Relaxed structures: TiMo3Te8

One point defect at a time was put into TiMo3Te8: Ti-on-Mo antisite (site 2 of 3); Mo vacancy (site 3 of 3); Mo-on-Te antisite (site 4 of 4). The perfect cell has 24 atoms. Its lattice was held, and the atoms relaxed.

A neutral Ti-on-Mo antisite (site 2 of 3) in TiMo3Te8 (Pmm2), 24-atom cell, relaxed in r2SCAN+rVV10:
{"group": "Amm2", "cell": {"a": 13.997, "b": 7.152, "c": 12.473}, "sites": [["Mo", "2a", 0, 0, 0.6666], ["Mo", "2b", 0.5, 0, 0.3305], ["Mo", "2b", 0.5, 0, 0.8306], ["Mo", "4d", 0, 0.2478, 0.9176], ["Te", "4c", 0.1267, 0, 0.3343], ["Te", "4c", 0.1272, 0, 0.8331], ["Te", "4c", 0.369, 0, 0.6665], ["Te", "4c", 0.3691, 0, 0.1664], ["Te", "8f", 0.1276, 0.2496, 0.5834], ["Te", "8f", 0.374, 0.2498, 0.4147], ["Ti", "2a", 0, 0, 0.1665], ["Ti", "4e", 0.5, 0.25, 0.5888]]}

A neutral Ti-on-Mo antisite (site 2 of 3) in TiMo3Te8 (Pmm2), 24-atom cell, relaxed in rVV10:
{"group": "Amm2", "cell": {"a": 13.964, "b": 7.27, "c": 12.684}, "sites": [["Mo", "2a", 0, 0, 0.6657], ["Mo", "2b", 0.5, 0, 0.3318], ["Mo", "2b", 0.5, 0, 0.8317], ["Mo", "4d", 0, 0.2499, 0.417], ["Te", "4c", 0.1287, 0, 0.8328], ["Te", "4c", 0.1296, 0, 0.3335], ["Te", "4c", 0.3675, 0, 0.6668], ["Te", "4c", 0.3678, 0, 0.1668], ["Te", "8f", 0.1296, 0.25, 0.0829], ["Te", "8f", 0.3716, 0.2499, 0.4156], ["Ti", "2a", 0, 0, 0.1669], ["Ti", "4e", 0.5, 0.2499, 0.5882]]}

A neutral Mo vacancy (site 3 of 3) in TiMo3Te8 (Pmm2), 24-atom cell, relaxed in r2SCAN+rVV10:
{"group": "Amm2", "cell": {"a": 13.997, "b": 7.152, "c": 12.473}, "sites": [["Mo", "2a", 0, 0, 0.166], ["Mo", "2a", 0, 0, 0.6673], ["Mo", "2b", 0.5, 0, 0.8378], ["Mo", "4d", 0, 0.2499, 0.9162], ["Te", "4c", 0.1267, 0, 0.3325], ["Te", "4c", 0.1274, 0, 0.8334], ["Te", "4c", 0.3616, 0, 0.1512], ["Te", "4c", 0.3725, 0, 0.6724], ["Te", "8f", 0.1265, 0.2487, 0.5828], ["Te", "8f", 0.3754, 0.2479, 0.4188], ["Ti", "4e", 0.5, 0.2441, 0.0893]]}

A neutral Mo vacancy (site 3 of 3) in TiMo3Te8 (Pmm2), 24-atom cell, relaxed in rVV10:
{"group": "Amm2", "cell": {"a": 13.964, "b": 7.27, "c": 12.684}, "sites": [["Mo", "2a", 0, 0, 0.1658], ["Mo", "2a", 0, 0, 0.6671], ["Mo", "2b", 0.5, 0, 0.8362], ["Mo", "4d", 0, 0.2497, 0.916], ["Te", "4c", 0.129, 0, 0.3324], ["Te", "4c", 0.1298, 0, 0.8331], ["Te", "4c", 0.3622, 0, 0.1572], ["Te", "4c", 0.3708, 0, 0.671], ["Te", "8f", 0.1289, 0.2488, 0.5825], ["Te", "8f", 0.3734, 0.2484, 0.4181], ["Ti", "4e", 0.5, 0.2437, 0.0883]]}

A neutral Mo-on-Te antisite (site 4 of 4) in TiMo3Te8 (Pmm2), 24-atom cell, relaxed in r2SCAN+rVV10:
24
Lattice="-7.1522 0 0 3.5761 0 6.2363 0 13.9965 0" pbc="T T T"
Te -5.351 1.716 1.006
Te -1.801 1.716 1.006
Te -5.358 12.158 0.999
Te -1.794 12.158 0.999
Ti -5.36 7.049 1.178
Ti -1.792 7.049 1.178
Mo -3.576 13.923 2.05
Te -3.576 5.201 2.111
Te 0 5.201 2.099
Te -3.576 8.887 2.116
Te 0 8.896 2.156
Mo 0 13.902 2.172
Te -3.576 1.721 4.108
Te 0 1.867 4.124
Mo -3.576 7.043 4.135
Mo 0 7.007 4.141
Te -3.576 12.139 4.109
Mo 0 12.382 4.104
Mo -1.683 13.901 5.092
Mo 1.683 13.901 5.092
Te -1.797 5.286 5.223
Te 1.797 5.286 5.223
Te -1.77 8.782 5.207
Te 1.77 8.782 5.207

A neutral Mo-on-Te antisite (site 4 of 4) in TiMo3Te8 (Pmm2), 24-atom cell, relaxed in rVV10:
24
Lattice="-7.2701 0 0 3.6351 0 6.3418 0 13.9636 0" pbc="T T T"
Te -5.442 1.749 1.015
Te -1.828 1.749 1.015
Te -5.445 12.115 1.01
Te -1.825 12.115 1.01
Ti -5.447 7.024 1.195
Ti -1.823 7.024 1.195
Te -3.635 5.153 2.148
Te 0 5.16 2.135
Mo -3.635 13.908 2.081
Te -3.635 8.881 2.155
Te 0 8.893 2.201
Mo 0 13.874 2.226
Te -3.635 1.757 4.176
Te 0 1.92 4.189
Mo -3.635 7.014 4.212
Mo 0 6.974 4.221
Te -3.635 12.093 4.172
Mo 0 12.308 4.164
Mo -1.694 13.873 5.162
Mo 1.694 13.873 5.162
Te -1.828 5.234 5.324
Te 1.828 5.234 5.324
Te -1.798 8.783 5.304
Te 1.798 8.783 5.304
